Crystal record: Pr2Cu9Mn3As7 (Pm)

The starting structure is Materials Project mp-1191920.

Method
VASP relaxed the atoms and the lattice in PBE, with PBE PAW potentials (Mn_pv, Cu, As, Pr_3), a 520 eV cutoff, Gaussian smearing of 0.1 eV and 3×3×7 k-points along the computed cell's own vectors. The spins are collinear and spin–orbit coupling is left out, so no moment has an orbital part. An atom's moment is the part within a sphere round it, so the atoms' moments needn't add up to the cell's. In a test, such moments on V to Ni lay typically 0.2 to 0.4 μB from measured ordered moments. In a test, a search of spin orders like the one below ended with antiparallel spins for three in four known antiferromagnets, and with parallel ones for seven in eight ferromagnets.

Computing times, on virtual CPUs of a shared server
Method | k-points | Work | Runs | Total CPU time
PBE (VASP) | 3×3×7 | 1 cell of 21 atoms, relaxed | 6 | 4.2 h
A total includes any relaxation, mostly from another method's geometry, and further runs for band edges, spin states, other properties or references, whose cells and meshes can differ.

The relaxed crystal lies within 0.1 Å of the higher symmetry P-6. In a test of crystals so near a higher symmetry, about one in twenty had stopped over 1 meV per atom short of its minimum. The 4f electrons of Pr are frozen in the core, as in Pr³⁺, so no computed moment includes theirs. By Hund's rules the free ion has 3.2 μB, from spin and orbit together, and a crystal's field can lower that. The PBE formation energy is against the pure elements, each relaxed by the same method, and has no fitted corrections. In a test on known compounds, such values lay typically 0.05 eV per atom from measured enthalpies, and over 0.18 in one case of ten. It doesn't show whether the crystal is stable against other compounds.

Structure
The crystal is monoclinic, Pm (No. 6), with a = 9.917 Å, b = 4.008 Å, c = 9.929 Å, β = 120.0°. These and the sites are of the conventional cell, and the computed one has 21 atoms.

Element | Site | Position | Spin moment in PBE, without the 4f electrons of Pr (μB)
Mn | 1b | 0.5478, 1/2, 0.1193 | 3.83
Mn | 1b | 0.5744, 1/2, 0.4593 | 3.81
Mn | 1b | 0.8772, 1/2, 0.4240 | −3.71
Cu | 1a | 0.2878, 0, 0.9066 | 0.02
Cu | 1a | 0.6188, 0, 0.7120 | 0.03
Cu | 1a | 0.0930, 0, 0.3812 | 0.01
Cu | 1a | 0.7886, 0, 0.1733 | 0.02
Cu | 1a | 0.3844, 0, 0.2107 | 0.04
Cu | 1a | 0.8278, 0, 0.6162 | 0.01
Cu | 1b | 0.7093, 1/2, 0.9549 | 0.03
Cu | 1b | 0.2456, 1/2, 0.2894 | 0.03
Cu | 1b | 0.0446, 1/2, 0.7532 | 0.00
As | 1a | 0.5436, 0, 0.9191 | 0.02
As | 1a | 0.3759, 0, 0.4553 | 0.02
As | 1a | 0.0802, 0, 0.6235 | 0.00
As | 1b | 0.9613, 1/2, 0.2168 | 0.03
As | 1b | 0.2548, 1/2, 0.0371 | 0.01
As | 1b | 0.7850, 1/2, 0.7470 | −0.01
As | 1a | 0.6665, 0, 0.3339 | 0.02
Pr | 1a | 0.0007, 0, 0.0010 | 0.02
Pr | 1b | 0.3330, 1/2, 0.6661 | 0.02

Results
Property | Method and value
Net spin moment of the 21-atom cell, without the 4f electrons of Pr | PBE gives 4.57 μB
Formation energy | PBE gives −0.322 eV/atom
Volume | PBE gives 16.28 Å³ per atom

In PBE the state given has antiparallel spins that don't cancel, and no gap or one of under 0.1 eV. Its spins started with sizes of 4 μB on Mn. The crystal was first relaxed from a start with parallel spins, and one other pattern of signs was then tried at that geometry. That lay 118 meV per atom of Mn below the first state, so it was relaxed in its turn and is the one given. The first had parallel spins, with a net moment of 13.10 μB for this cell. An order that wasn't tried may lie lower. The relaxation kept the symmetry of the atoms and their starting spins. Any distortions of under 0.02 Å were then averaged out. The crystal started in the space group P-6 and ended in Pm. That change may belong to this one state at 0 K, and need not be seen in a sample.